Relaxed structures: MgSiN2

The crystal structure of MgSiN2 was changed from Pna21 to I-42d or R-3m. The composition was held, and the atoms and the lattice relaxed within each structure's symmetry.

MgSiN2 (I-42d), relaxed in PBE (CP2K):
{"group": "I-42d", "cell": {"a": 4.659, "c": 8.032}, "sites": [["Mg", "4a", 0, 0, 0], ["N", "8d", 0.185, 0.75, 0.625], ["Si", "4b", 0, 0, 0.5]]}

MgSiN2 (R-3m), relaxed in PBE (CP2K):
{"group": "R-3m", "cell": {"a": 2.857, "c": 14.738}, "sites": [["Mg", "3a", 0, 0, 0], ["N", "6c", 0, 0, 0.2363], ["Si", "3b", 0, 0, 0.5]]}
